Relaxed structures from a DFT study of P on O's site in HfZrO4 (Cmmm)

They can include metastable forms and reference structures, such as a clean host or a free molecule. Learned potentials proposed many of the starting structures, and made any amorphous part.

A periodic cell (Hf24O95PZr24, atomic moments summing to 0.5 μB), relaxed in r2SCAN:
144
Lattice="-13.71 0 0 -6.855 -6.8707 9.7154 -6.855 6.8707 9.7154" pbc="T T T"
Zr -10.011 -0.048 1.725
Zr -3.497 0.009 1.676
Hf -13.676 -0.005 3.223
O -11.597 -0.012 3.241
O -15.811 -0.042 3.255
Hf -6.819 0.002 3.287
O -4.777 0.014 3.291
O -8.873 0.011 3.429
O -10.316 -2.12 4.858
O -3.438 -2.112 4.854
O -13.699 -1.329 4.857
O -6.813 -1.345 4.88
Zr -17.101 -0.006 4.886
Zr -10.348 0.006 4.903
O -13.714 1.304 4.858
O -6.82 1.318 4.901
O -17.135 2.108 4.864
O -10.303 2.114 4.875
Zr -13.691 3.419 4.854
Zr -6.844 3.432 4.87
O -15.044 -3.395 6.442
O -12.37 -3.453 6.48
O -5.509 -3.509 6.509
Hf -17.135 -3.433 6.477
Hf -10.289 -3.427 6.477
O -8.21 -3.417 6.459
O -15.791 -0.024 6.503
Hf -13.72 -0.018 6.481
O -11.649 -0.002 6.524
O -8.943 -0.019 6.499
Hf -6.861 -0.033 6.495
O -4.772 -0.021 6.495
Hf -17.138 3.42 6.474
O -15.056 3.429 6.464
O -12.366 3.424 6.486
Hf -10.28 3.435 6.479
O -8.203 3.41 6.482
O -5.504 3.438 6.505
O -16.914 -4.76 8.019
O -13.741 -5.568 8.081
O -7.096 -5.577 8.069
O -10.315 -4.758 8.086
Zr -6.897 -3.509 8.097
Zr -13.735 -3.444 8.09
O -17.165 -2.143 8.131
O -10.3 -2.118 8.104
O -6.85 -1.367 8.104
O -13.714 -1.333 8.103
Zr -17.154 -0.037 8.11
Zr -10.276 -0.004 8.112
O -13.725 1.317 8.097
O -6.861 1.289 8.116
O -17.139 2.101 8.101
O -10.284 2.113 8.106
Zr -13.721 3.427 8.093
Zr -6.861 3.377 8.096
O -17.104 4.755 8.098
O -10.301 4.765 8.099
O -13.723 5.549 8.062
O -6.939 5.504 8.094
O -9.133 -6.805 9.717
P -18.584 -6.359 9.723
O -19.218 -3.565 9.718
Hf -17.122 -3.545 9.718
O -12.385 -3.459 9.717
O -15.049 -3.427 9.717
Hf -10.311 -3.448 9.717
O -8.227 -3.423 9.717
Hf -6.857 -0.071 9.717
O -18.492 -0.006 9.718
O -15.797 -0.012 9.717
Hf -13.717 -0.004 9.717
O -11.636 0.002 9.717
O -8.934 -0.018 9.717
O -19.219 3.438 9.718
Hf -17.137 3.41 9.717
O -15.059 3.433 9.717
O -12.379 3.445 9.718
Hf -10.303 3.439 9.717
O -8.213 3.442 9.717
Hf -7.195 6.703 9.717
O -15.718 6.763 9.716
O -11.66 6.846 9.718
Hf -13.669 6.852 9.717
O -10.315 -4.758 11.35
Zr -20.607 -3.509 11.339
Zr -13.735 -3.444 11.345
O -17.164 -2.144 11.304
O -10.3 -2.118 11.331
O -20.561 -1.367 11.331
O -13.713 -1.333 11.331
Zr -17.153 -0.037 11.326
Zr -10.276 -0.004 11.32
O -20.571 1.289 11.319
O -13.725 1.317 11.338
O -17.139 2.1 11.334
O -10.283 2.114 11.329
Zr -20.572 3.377 11.339
Zr -13.722 3.426 11.341
O -17.102 4.755 11.339
O -10.301 4.765 11.335
O -20.651 5.504 11.341
O -20.808 -5.577 11.367
O -13.743 -5.568 11.353
O -16.915 -4.76 11.415
O -13.727 5.549 11.373
O -19.219 -3.51 12.926
O -22.654 -0.018 12.936
Hf -20.57 -0.033 12.941
O -18.482 -0.021 12.94
O -15.79 -0.024 12.932
O -11.648 -0.002 12.911
O -19.215 3.438 12.93
O -12.366 3.424 12.949
O -12.37 -3.453 12.954
O -21.92 -3.416 12.976
Hf -17.134 -3.434 12.958
O -15.044 -3.396 12.992
Hf -10.289 -3.427 12.959
Hf -13.72 -0.018 12.954
O -21.914 3.41 12.953
Hf -17.139 3.416 12.961
O -15.056 3.428 12.971
Hf -10.28 3.436 12.956
Zr -17.1 -0.007 14.549
Zr -10.348 0.007 14.532
O -20.531 1.318 14.535
O -17.148 -2.113 14.581
O -10.316 -2.118 14.576
O -20.523 -1.345 14.553
O -13.698 -1.329 14.577
O -13.715 1.304 14.577
O -17.134 2.107 14.572
O -10.302 2.114 14.56
Zr -20.555 3.432 14.565
Zr -13.692 3.419 14.581
O -22.584 0.009 16.007
Hf -20.531 0.001 16.147
O -18.487 0.014 16.143
O -15.811 -0.041 16.181
Hf -13.677 -0.004 16.212
O -11.598 -0.01 16.194
Zr -23.726 -0.044 17.709
Zr -17.209 0.009 17.76

A periodic cell (Hf24O95PZr24, charge +2, atomic moments summing to 0.5 μB), relaxed in r2SCAN:
144
Lattice="-13.71 0 0 -6.855 -6.8707 9.7154 -6.855 6.8707 9.7154" pbc="T T T"
Zr -10.153 -0.051 1.648
Zr -3.271 0.004 1.633
Hf -13.621 0.042 3.201
O -4.701 -0.004 3.224
O -15.715 -0.035 3.259
O -11.572 0.002 3.258
O -8.889 -0.027 3.261
Hf -6.772 0.008 3.27
Zr -6.868 -3.404 4.85
O -13.669 -1.291 4.843
Zr -17.103 -0.053 4.849
O -17.087 2.063 4.799
Zr -13.722 -3.38 4.851
O -3.45 -2.156 4.863
O -10.3 -2.11 4.857
O -6.808 -1.301 4.864
Zr -10.256 -0.002 4.878
O -6.844 1.343 4.853
O -13.724 1.372 4.869
O -10.262 2.113 4.877
Hf -17.166 -3.467 6.423
O -8.221 -3.374 6.445
Hf -13.687 0.011 6.444
Hf -17.213 3.24 6.438
O -5.537 3.344 6.445
O -15.081 -3.473 6.482
O -12.38 -3.437 6.472
Hf -10.293 -3.431 6.474
O -5.529 -3.425 6.462
O -15.768 -0.048 6.475
O -11.613 0.019 6.485
O -8.915 0.002 6.498
Hf -6.837 0.029 6.488
O -4.744 -0.002 6.466
O -12.372 3.463 6.462
Hf -10.27 3.454 6.479
O -8.206 3.486 6.483
O -15.126 3.673 6.596
O -7.021 -5.483 8.043
O -13.649 -5.52 8.103
O -17.384 -4.856 8.112
O -10.25 -4.749 8.092
Zr -13.72 -3.395 8.092
Zr -6.894 -3.395 8.086
O -17.123 -2.212 8.09
O -10.304 -2.109 8.095
O -13.693 -1.303 8.09
O -6.837 -1.287 8.098
Zr -17.121 -0.111 8.086
Zr -10.271 0.002 8.104
O -13.73 1.346 8.092
O -6.853 1.348 8.093
O -17.097 1.987 8.092
O -10.304 2.13 8.093
Zr -13.6 3.373 8.09
Zr -6.847 3.461 8.092
O -17.399 4.522 8.094
O -10.277 4.782 8.096
O -13.732 5.635 8.101
O -6.769 5.575 8.089
O -15.133 3.69 9.582
O -11.485 -6.852 9.713
O -8.803 -6.865 9.722
Hf -20.38 -6.793 9.662
O -15.082 -3.469 9.707
O -19.244 -3.439 9.71
O -12.379 -3.44 9.718
Hf -10.29 -3.432 9.713
O -8.219 -3.379 9.727
O -15.781 -0.055 9.711
Hf -20.553 0.042 9.711
O -18.461 -0.004 9.717
Hf -13.697 0.006 9.718
O -11.622 0.022 9.726
O -8.928 0.005 9.724
Hf -17.22 3.229 9.748
O -19.248 3.342 9.738
O -12.374 3.459 9.726
Hf -10.268 3.451 9.707
O -8.207 3.466 9.692
Hf -13.479 -6.729 9.791
Hf -17.166 -3.456 9.759
O -15.584 6.771 9.852
O -20.523 -5.508 11.315
O -17.144 -4.814 11.32
O -10.251 -4.749 11.346
Zr -20.582 -3.404 11.329
Zr -13.724 -3.386 11.334
O -17.166 -2.162 11.334
O -10.306 -2.102 11.333
O -20.544 -1.296 11.325
O -13.686 -1.292 11.334
Zr -17.112 -0.06 11.331
Zr -10.27 0.003 11.337
O -20.582 1.348 11.34
O -13.747 1.371 11.305
O -10.269 2.114 11.319
Zr -20.604 3.486 11.341
Zr -13.755 3.515 11.33
O -17.19 4.727 11.262
O -10.256 4.761 11.334
O -20.487 5.584 11.291
O -13.588 5.592 11.336
O -13.637 -5.501 11.382
O -17.088 2.058 11.388
O -15.08 -3.422 12.941
Hf -10.308 -3.408 12.938
Hf -20.54 0.015 12.922
O -18.458 -0.003 12.933
O -15.76 -0.044 12.948
Hf -13.678 0.049 12.944
O -12.391 3.441 12.912
Hf -10.308 3.413 12.923
O -19.233 3.457 12.946
O -15.076 3.512 12.932
Hf -17.17 -3.478 12.978
O -21.93 -3.36 12.967
O -19.247 -3.429 12.983
O -12.378 -3.414 12.953
O -22.635 -0.028 12.99
O -11.6 0.014 12.976
O -21.931 3.464 12.961
Hf -17.166 3.459 12.966
Zr -17.118 -0.004 14.534
O -20.507 1.372 14.529
Zr -20.608 -3.363 14.569
Zr -13.742 -3.416 14.555
O -17.144 -2.121 14.556
O -10.348 -2.14 14.637
O -20.458 -1.276 14.574
O -13.636 -1.29 14.577
Zr -23.947 -0.036 14.588
O -13.721 1.351 14.558
O -17.129 2.115 14.557
O -10.272 2.081 14.556
O -22.487 -0.099 16.108
O -15.755 -0.032 16.143
Hf -20.38 0.139 16.121
O -18.384 0.019 16.216
Hf -13.739 0.03 16.167
O -11.617 0.249 16.295
Zr -22.736 -1.113 17.842
Zr -16.974 0.018 17.828
P -24.835 0.474 17.895

A periodic cell (Hf24O95PZr24, charge +5), relaxed in r2SCAN:
144
Lattice="-13.71 0 0 -6.855 -6.8707 9.7154 -6.855 6.8707 9.7154" pbc="T T T"
O -4.806 0.008 0.02
Zr -3.462 0.014 1.65
Zr -9.948 -0.213 1.814
O -11.533 -0.039 3.183
O -15.701 0.054 3.185
Hf -13.63 -0.089 3.323
Hf -6.754 0.011 3.272
O -4.724 0.007 3.267
O -8.851 0.026 3.389
O -13.636 1.309 4.842
O -17.117 -2.096 4.851
O -10.287 -2.112 4.854
O -13.667 -1.317 4.874
O -6.809 -1.34 4.86
Zr -17.054 0.024 4.877
O -6.829 1.31 4.887
O -17.14 2.136 4.881
O -10.345 2.128 4.852
Zr -13.681 3.43 4.922
Zr -6.919 3.42 4.871
Zr -10.329 0.012 4.951
Hf -17.148 -3.443 6.415
O -8.202 -3.46 6.46
O -5.521 -3.477 6.501
O -15.058 -3.431 6.492
O -12.359 -3.435 6.46
Hf -10.301 -3.406 6.489
O -15.762 0.03 6.49
Hf -13.699 0.025 6.533
O -11.621 0.005 6.532
O -8.921 -0.014 6.49
Hf -6.828 -0.048 6.466
O -4.74 0.009 6.455
O -12.372 3.443 6.51
Hf -10.29 3.417 6.533
O -8.221 3.423 6.49
O -5.53 3.441 6.458
Hf -17.158 3.496 6.461
O -15.068 3.459 6.484
Zr -6.956 -3.463 8.012
O -17.157 -2.057 8.028
O -6.804 5.513 8.048
O -13.728 -5.554 8.093
O -10.286 -4.755 8.1
O -17.119 -4.715 8.144
Zr -13.643 -3.442 8.066
O -10.253 -2.117 8.111
O -6.801 -1.377 8.143
O -13.696 -1.331 8.098
Zr -10.252 0 8.137
Zr -17.143 0.09 8.083
O -13.716 1.329 8.121
O -6.839 1.298 8.078
O -10.272 2.117 8.123
O -17.143 2.157 8.078
Zr -13.729 3.442 8.127
Zr -6.844 3.367 8.082
O -17.19 4.838 8.141
O -10.304 4.776 8.096
O -13.753 5.564 8.108
O -6.857 -5.599 8.158
Hf -16.942 -3.199 9.587
Hf -7.099 6.666 9.591
Hf -13.709 -6.857 9.723
O -15.876 -6.818 9.732
O -8.166 -3.476 9.735
O -15.018 -3.449 9.716
O -12.352 -3.444 9.731
Hf -10.296 -3.436 9.725
O -15.799 -0.064 9.707
Hf -20.544 0.044 9.698
O -18.472 0.003 9.708
Hf -13.701 -0.014 9.725
O -11.616 -0.016 9.728
O -8.904 0.002 9.723
O -19.219 3.43 9.706
Hf -17.148 3.418 9.697
O -15.079 3.444 9.719
O -12.376 3.472 9.731
Hf -10.29 3.46 9.725
O -8.189 3.521 9.708
O -19.124 -3.8 9.787
P -18.841 -5.269 10.369
O -20.182 -5.447 11.241
O -17.527 -4.912 11.215
O -10.283 -4.754 11.348
O -17.167 -2.163 11.319
O -10.214 -2.119 11.348
O -20.547 -1.273 11.333
O -13.715 -1.34 11.336
Zr -17.139 0.018 11.329
Zr -10.256 0.015 11.319
O -20.553 1.347 11.33
O -13.733 1.319 11.328
O -17.141 2.103 11.329
O -10.258 2.128 11.326
Zr -20.553 3.43 11.328
Zr -13.735 3.428 11.329
O -17.143 4.729 11.34
O -10.281 4.787 11.335
O -20.473 5.613 11.291
O -13.731 -5.554 11.354
Zr -13.688 -3.44 11.359
O -13.835 5.573 11.354
Zr -20.796 -3.218 11.46
O -15.131 -3.497 12.916
O -19.279 -3.395 12.913
O -15.791 -0.021 12.943
Hf -13.714 -0.01 12.927
O -11.633 0 12.917
O -21.902 3.482 12.939
O -12.362 3.455 12.927
Hf -10.277 3.457 12.925
O -21.957 -3.462 13.022
O -12.4 -3.442 12.975
Hf -10.356 -3.437 12.971
Hf -17.204 -3.339 13.048
O -22.635 0.018 12.958
O -18.469 0.001 12.961
Hf -20.545 0.068 12.994
O -19.225 3.444 12.959
Hf -17.153 3.373 12.998
O -15.067 3.426 12.967
Zr -10.329 0.012 14.498
O -10.289 2.126 14.548
Zr -13.675 3.433 14.525
O -17.158 -2.109 14.59
O -10.312 -2.086 14.564
O -20.561 -1.318 14.56
O -13.719 -1.327 14.57
Zr -17.087 0.023 14.564
O -20.56 1.335 14.593
O -13.696 1.316 14.555
O -17.136 2.106 14.598
Zr -20.598 3.421 14.569
O -22.629 0.023 16.138
Hf -13.693 0.017 16.136
Hf -20.528 -0.026 16.194
O -18.486 0 16.161
O -15.786 0.003 16.221
O -11.603 0.053 16.214
Zr -23.836 0.054 17.67
Zr -17.228 0.015 17.774
O -15.853 -0.001 19.424

A periodic cell (Hf24O95PZr24, charge +4, atomic moments summing to 0.6 μB), relaxed in r2SCAN:
144
Lattice="-13.71 0 0 -6.855 -6.8707 9.7154 -6.855 6.8707 9.7154" pbc="T T T"
Zr -10.086 -0.056 1.743
Zr -3.387 -0.002 1.68
O -15.724 -0.029 3.227
O -11.559 0.005 3.226
Hf -13.633 0.05 3.221
O -8.885 -0.043 3.273
Hf -6.763 -0.002 3.295
O -4.719 0 3.266
O -3.443 -2.138 4.837
O -13.669 -1.286 4.838
O -17.072 2.07 4.809
Zr -13.726 -3.38 4.851
Zr -6.878 -3.415 4.863
O -10.306 -2.112 4.868
O -6.827 -1.312 4.879
Zr -17.064 -0.033 4.872
Zr -10.299 -0.013 4.935
O -6.865 1.335 4.865
O -13.741 1.363 4.871
O -10.27 2.095 4.877
Hf -17.16 -3.407 6.394
Hf -17.237 3.249 6.441
O -5.553 3.342 6.447
O -12.385 3.441 6.443
O -15.084 -3.461 6.483
O -12.384 -3.445 6.469
Hf -10.295 -3.441 6.487
O -8.216 -3.42 6.474
O -5.523 -3.431 6.469
O -15.773 -0.061 6.494
Hf -13.704 0 6.46
O -11.629 0.013 6.502
O -8.929 -0.006 6.497
Hf -6.845 0.023 6.491
O -4.746 -0.006 6.457
Hf -10.279 3.441 6.482
O -8.218 3.487 6.493
O -15.143 3.716 6.643
O -13.666 -5.523 8.098
O -6.882 -5.526 8.092
O -17.351 -4.871 8.085
O -10.284 -4.769 8.099
Zr -13.715 -3.394 8.095
Zr -6.873 -3.39 8.093
O -17.135 -2.209 8.095
O -10.303 -2.117 8.101
O -13.696 -1.307 8.098
O -6.837 -1.3 8.103
Zr -17.151 -0.102 8.101
Zr -10.268 -0.005 8.13
O -13.741 1.335 8.096
O -6.866 1.34 8.1
O -17.112 1.993 8.095
O -10.315 2.122 8.099
Zr -13.562 3.35 8.094
Zr -6.857 3.444 8.095
O -17.424 4.542 8.101
O -10.327 4.768 8.096
Zr -15.8 5.635 8.134
O -13.71 5.618 8.106
O -6.781 5.576 8.104
O -15.149 3.731 9.55
O -11.553 -6.854 9.735
Hf -6.998 -6.85 9.689
O -15.083 -3.476 9.712
O -12.384 -3.453 9.725
O -19.228 -3.427 9.711
Hf -10.293 -3.439 9.714
O -8.211 -3.431 9.722
O -15.788 -0.061 9.713
O -18.471 -0.006 9.731
Hf -13.714 0.002 9.728
O -11.631 0.016 9.732
O -8.932 -0.004 9.733
Hf -6.855 0.03 9.714
Hf -17.237 3.228 9.749
O -19.259 3.327 9.74
O -12.385 3.445 9.748
Hf -10.276 3.444 9.713
O -8.215 3.491 9.701
O -8.933 6.857 9.711
Hf -13.539 -6.696 9.807
Hf -17.154 -3.413 9.783
O -15.636 6.761 9.803
O -20.49 -5.541 11.283
O -17.178 -4.843 11.291
O -10.276 -4.76 11.35
Zr -20.575 -3.41 11.325
Zr -13.722 -3.378 11.342
O -10.306 -2.109 11.331
O -20.55 -1.311 11.324
O -13.688 -1.29 11.345
Zr -17.111 -0.046 11.332
Zr -10.288 -0.005 11.334
O -20.59 1.34 11.341
O -13.76 1.373 11.31
O -10.269 2.105 11.322
Zr -20.607 3.455 11.348
Zr -13.763 3.519 11.344
O -17.21 4.749 11.259
O -10.288 4.758 11.34
O -20.45 5.592 11.276
O -13.622 5.603 11.343
O -13.673 -5.503 11.41
O -17.161 -2.161 11.353
O -17.085 2.068 11.391
O -15.093 -3.435 12.939
Hf -10.316 -3.407 12.936
Hf -20.539 0.001 12.919
O -18.462 -0.005 12.939
O -15.76 -0.038 12.949
Hf -13.678 0.055 12.948
O -12.402 3.438 12.919
Hf -10.313 3.398 12.917
O -19.24 3.454 12.946
O -15.085 3.512 12.944
Hf -17.179 -3.487 12.992
O -21.934 -3.383 12.95
O -19.258 -3.441 12.991
O -12.387 -3.42 12.965
O -22.641 -0.036 12.995
O -11.601 0.016 12.991
O -21.937 3.474 12.956
Hf -17.173 3.454 12.978
Zr -17.105 -0.008 14.517
O -20.546 1.37 14.517
Zr -20.632 -3.359 14.565
Zr -13.762 -3.426 14.556
O -17.146 -2.129 14.555
O -10.352 -2.136 14.639
O -20.495 -1.277 14.576
O -13.653 -1.293 14.589
Zr -23.926 -0.038 14.563
O -13.719 1.338 14.582
O -23.989 2.078 14.577
O -17.132 2.111 14.56
Hf -20.426 0.157 16.109
O -22.519 -0.126 16.162
O -18.427 0.009 16.172
O -15.792 -0.016 16.194
Hf -13.797 0.005 16.169
O -11.617 0.227 16.372
Zr -17.148 0.003 17.793
P -24.811 0.541 17.845

A periodic cell (Hf12O47PZr12, charge +3), relaxed in r2SCAN:
72
Lattice="6.855 -6.8707 0 -6.855 -6.8707 0 0 0 -9.7154" pbc="T T T"
O -1.313 -10.32 -9.711
Hf -3.376 -10.245 -9.707
O 1.397 -10.199 -9.71
Hf -0.083 -6.977 -9.71
O 1.968 -6.902 -9.708
O -2.182 -6.845 -9.71
O 4.579 -6.635 -9.709
P -6.036 -6.385 -9.712
Hf -3.448 -3.485 -9.707
O -1.243 -3.364 -9.711
O 1.374 -3.37 -9.708
O 0.323 -12.455 -8.324
O 3.669 -8.889 -8.186
Zr 0.037 -10.299 -8.086
O -3.427 -8.914 -8.1
O -0.055 -8.236 -8.072
Zr 3.25 -6.755 -8.063
O -0.007 -5.646 -8.096
O -3.42 -4.721 -8.079
O 3.324 -4.685 -8.084
Zr -3.351 -6.823 -7.998
Zr 0.189 -3.625 -8.009
O -0.159 -1.505 -7.928
O -1.286 -10.412 -6.497
O 1.411 -10.254 -6.488
O -4.798 -6.879 -6.5
O 4.768 -6.738 -6.546
O -1.295 -3.567 -6.49
Hf -3.343 -3.356 -6.474
Hf -0.031 -0.05 -6.484
Hf -3.364 -10.249 -6.447
Hf -0.009 -6.934 -6.427
O 2.058 -6.91 -6.402
O -2.109 -6.832 -6.447
O 1.403 -3.452 -6.4
O 0.039 -12.464 -4.855
Zr 0.092 -10.369 -4.853
O -3.364 -8.923 -4.851
O 3.583 -8.928 -4.851
O -0.074 -8.256 -4.852
Zr -3.531 -6.796 -4.855
Zr 3.523 -6.801 -4.851
O 0 -5.598 -4.852
O -3.428 -4.692 -4.851
O 3.473 -4.711 -4.854
Zr -0.037 -3.481 -4.852
O -0.063 -1.314 -4.854
Hf -3.36 -10.252 -3.259
Hf -0.011 -6.935 -3.277
O 2.058 -6.91 -3.301
O -2.111 -6.83 -3.257
O 1.406 -3.457 -3.308
O -1.285 -10.415 -3.208
O 1.412 -10.252 -3.217
O -4.8 -6.876 -3.207
O 4.766 -6.736 -3.156
O -1.292 -3.567 -3.212
Hf -3.338 -3.36 -3.226
Hf -0.032 -0.05 -3.228
O -0.15 -1.508 -1.784
Zr -3.352 -6.825 -1.707
Zr 0.198 -3.629 -1.694
Zr 0.04 -10.299 -1.618
O -3.429 -8.915 -1.607
O -0.055 -8.236 -1.633
Zr 3.248 -6.753 -1.637
O -0.004 -5.647 -1.608
O -3.421 -4.719 -1.623
O 3.318 -4.683 -1.619
O 3.677 -8.887 -1.513
O 0.321 -12.452 -1.382
Hf -1.062 -1.276 -0.001

A periodic cell (Hf24O95PZr24, charge +5), relaxed in r2SCAN:
144
Lattice="-13.71 0 0 -6.855 -6.8707 9.7154 -6.855 6.8707 9.7154" pbc="T T T"
O -4.706 0.014 0.023
Zr -10.104 -0.036 1.706
Zr -3.401 0.007 1.686
O -15.724 -0.011 3.222
O -11.561 0.006 3.216
O -8.894 -0.035 3.239
Hf -6.778 -0.034 3.278
O -4.728 -0.007 3.263
Hf -13.632 0.075 3.263
O -3.429 -2.128 4.832
O -13.67 -1.284 4.842
O -6.866 1.321 4.847
O -17.073 2.08 4.811
Zr -6.911 3.398 4.823
Zr -13.72 -3.379 4.852
Zr -6.88 -3.436 4.865
O -10.272 -2.112 4.876
O -6.854 -1.322 4.881
Zr -17.061 -0.023 4.872
Zr -10.286 -0.011 4.919
O -13.739 1.367 4.883
O -10.258 2.1 4.871
Hf -17.143 -3.39 6.392
O -5.516 -3.384 6.45
Hf -17.241 3.261 6.441
O -12.378 3.439 6.435
O -5.557 3.356 6.441
O -15.076 -3.474 6.492
O -8.184 -3.497 6.523
O -12.369 -3.446 6.463
Hf -10.28 -3.449 6.488
O -15.769 -0.052 6.493
Hf -13.692 -0.003 6.47
O -11.618 0.011 6.489
O -8.92 0.002 6.493
Hf -6.84 0.042 6.471
O -4.748 0 6.452
Hf -10.273 3.44 6.478
O -8.209 3.494 6.485
O -15.14 3.728 6.652
O -6.325 -5.551 8.148
O -13.637 -5.524 8.094
O -17.489 -4.841 8.081
O -10.302 -4.775 8.099
Zr -13.691 -3.398 8.094
Zr -6.816 -3.275 8.096
O -17.124 -2.193 8.092
O -10.275 -2.119 8.1
O -13.685 -1.312 8.093
O -6.826 -1.276 8.101
Zr -17.143 -0.086 8.1
Zr -10.263 -0.004 8.124
O -13.73 1.333 8.093
O -6.866 1.345 8.098
O -17.12 2.01 8.094
O -10.309 2.127 8.098
Zr -13.541 3.345 8.094
Zr -6.856 3.433 8.094
O -17.418 4.574 8.1
O -10.318 4.77 8.095
Zr -15.764 5.608 8.108
O -13.693 5.606 8.102
O -6.817 5.588 8.101
O -15.142 3.736 9.538
O -8.921 -6.842 9.697
O -15.073 -3.484 9.7
O -12.368 -3.452 9.727
O -8.179 -3.508 9.674
O -19.216 -3.361 9.736
Hf -10.279 -3.447 9.71
O -15.781 -0.054 9.708
O -18.469 0 9.733
Hf -13.696 -0.004 9.712
O -11.618 0.012 9.735
O -8.922 0.004 9.727
Hf -20.557 0.051 9.731
Hf -17.238 3.249 9.747
O -19.263 3.343 9.743
Hf -10.271 3.443 9.715
O -8.207 3.5 9.706
O -15.674 6.782 9.729
Hf -13.55 -6.687 9.799
Hf -17.135 -3.391 9.785
O -12.377 3.444 9.753
Hf -7.007 6.769 9.783
O -20.468 -5.569 11.269
O -17.182 -4.823 11.285
Zr -20.575 -3.425 11.323
Zr -13.714 -3.38 11.337
O -10.272 -2.11 11.323
O -20.57 -1.319 11.319
O -13.684 -1.291 11.337
Zr -17.1 -0.03 11.328
Zr -10.27 -0.004 11.34
O -13.754 1.374 11.293
O -10.258 2.108 11.324
Zr -13.767 3.517 11.338
O -17.205 4.76 11.258
O -10.278 4.764 11.339
O -20.474 5.562 11.322
O -13.645 5.601 11.322
O -13.679 -5.51 11.407
O -10.271 -4.757 11.352
O -17.138 -2.146 11.357
O -20.584 1.328 11.353
O -17.083 2.081 11.385
Zr -20.61 3.412 11.363
O -15.088 -3.444 12.929
Hf -10.309 -3.398 12.937
Hf -20.537 -0.025 12.929
O -18.454 -0.008 12.945
O -15.748 -0.02 12.948
Hf -13.665 0.079 12.902
O -12.405 3.437 12.92
Hf -10.313 3.403 12.917
O -19.235 3.454 12.95
O -15.079 3.5 12.944
Hf -17.175 -3.476 12.99
O -21.926 -3.393 12.95
O -19.259 -3.441 12.989
O -12.381 -3.424 12.959
O -22.638 -0.03 13.013
O -11.593 0.015 12.994
O -21.935 3.459 12.965
Hf -17.168 3.466 12.975
O -13.662 -1.324 14.54
Zr -17.095 0.004 14.511
O -20.538 1.367 14.51
Zr -20.632 -3.356 14.57
O -17.128 -2.119 14.558
O -10.344 -2.125 14.64
O -20.501 -1.278 14.587
Zr -23.926 -0.024 14.587
O -13.699 1.309 14.592
O -23.998 2.085 14.585
O -17.121 2.116 14.556
Hf -13.79 -0.119 16.075
Hf -20.417 0.173 16.106
O -22.518 -0.102 16.194
O -18.418 0.005 16.163
O -15.758 0.036 16.224
O -11.621 0.182 16.39
Zr -17.166 0 17.793
P -25.303 0.785 17.869

A periodic cell (Hf12O47PZr12, charge +5), relaxed in r2SCAN:
72
Lattice="6.855 -6.8707 0 -6.855 -6.8707 0 0 0 -9.7154" pbc="T T T"
O 2.106 -6.917 -9.697
O 4.75 -6.858 -9.706
Hf 3.347 -3.603 -9.666
O 1.29 -3.532 -9.694
O -1.392 -3.445 -9.714
Hf 3.402 -10.222 -9.634
Hf 6.66 -6.993 -9.629
O -2.017 -6.776 -9.607
Hf 0.119 -6.707 -9.602
O 0.086 -12.437 -8.178
O -3.484 -8.95 -8.18
Zr -0.051 -10.282 -8.096
O 3.419 -8.992 -8.06
O -0.023 -8.17 -8.124
O -3.526 -4.8 -8.14
Zr -0.041 -3.445 -8.06
O 0.062 -1.311 -8.091
Zr -3.278 -6.875 -7.961
Zr 3.411 -6.873 -8.025
O 0.026 -5.541 -7.996
O 3.401 -4.776 -8.013
Hf 0.061 -13.652 -6.491
Hf 3.358 -10.365 -6.472
O -1.388 -10.251 -6.474
O 1.281 -10.319 -6.467
Hf -3.484 -10.223 -6.459
Hf 0.054 -6.968 -6.452
O -4.726 -6.866 -6.469
O 4.83 -6.873 -6.492
O -1.404 -3.467 -6.474
O 1.309 -3.38 -6.469
O -2.084 -6.891 -6.392
O 2.107 -6.93 -6.446
O 3.426 -8.985 -4.889
Zr 3.495 -6.87 -4.897
O 0.063 -5.536 -4.93
O 3.416 -4.779 -4.917
Zr -0.055 -3.453 -4.878
O 0.062 -1.315 -4.881
O 0.034 -12.439 -4.802
Zr -0.064 -10.287 -4.84
O -3.495 -8.968 -4.751
O 0.018 -8.182 -4.801
Zr -3.465 -6.86 -4.811
O -3.508 -4.768 -4.819
O -1.973 -6.787 -3.365
Hf 3.393 -10.216 -3.313
O 2.137 -6.914 -3.253
Hf 0.139 -6.715 -3.337
Hf 3.34 -3.604 -3.263
Hf -0.095 -0.134 -3.333
O -1.4 -10.317 -3.16
O 1.302 -10.207 -3.217
O 4.797 -6.857 -3.203
O 1.286 -3.515 -3.241
O -1.395 -3.439 -3.221
O -4.739 -6.729 -2.979
O 0.497 -12.419 -1.561
Zr 0.008 -10.192 -1.609
O -3.559 -9.137 -1.601
O 3.442 -9.027 -1.612
O -0.337 -8.109 -1.603
Zr -2.371 -7.624 -1.628
Zr 3.387 -6.931 -1.619
O -0.003 -5.56 -1.613
O 3.382 -4.855 -1.605
O -3.782 -4.826 -1.622
Zr -0.03 -3.442 -1.611
O 0.026 -1.284 -1.593
P -4.782 -6.036 -1.527
O -1.393 -10.338 -0.05
O 1.309 -10.185 -0.004
